Relaxed structures: In2PSb

The outermost plane of P on both faces of a (11-20) film of In2PSb was replaced by N or As. The film has 16 atoms in its cell. They relaxed, at the in-plane lattice that an earlier step gave it.

A (11-20) film of In2PSb, about 8 Å thick (on the ordered crystal's own axes), relaxed in PBE (VASP):
16
Lattice="7.5868 0 0 -2.1111 6.6025 0 0 0 19.0031" pbc="T T F"
P 3.793 0 6.345
Sb -1.056 3.301 6.637
In 1.457 1.487 6.865
In 4.018 5.116 6.865
In 4.693 1.474 8.249
In 0.782 5.129 8.249
P 2.738 3.301 8.557
Sb 0 0 9.261
Sb -1.056 3.301 9.742
P 3.793 0 10.446
In 1.838 1.827 10.754
In 3.638 4.775 10.754
In 5.074 1.814 12.138
In 0.402 4.788 12.138
Sb 0 0 12.366
P 2.738 3.301 12.658

A (11-20) film of In2PSb, about 8 Å thick (on the ordered crystal's own axes), with As for the outermost P, relaxed in PBE (VASP):
16
Lattice="7.5868 0 0 -2.1111 6.6025 0 0 0 19.311" pbc="T T F"
As 3.793 0 6.365
Sb -1.056 3.301 6.779
In 1.426 1.527 7.013
In 4.05 5.076 7.013
In 4.702 1.476 8.404
In 0.774 5.126 8.404
P 2.738 3.301 8.715
Sb 0 0 9.391
Sb -1.056 3.301 9.92
P 3.793 0 10.596
In 1.829 1.825 10.907
In 3.646 4.777 10.907
In 5.105 1.775 12.298
In 0.37 4.828 12.298
Sb 0 0 12.532
As 2.738 3.301 12.946
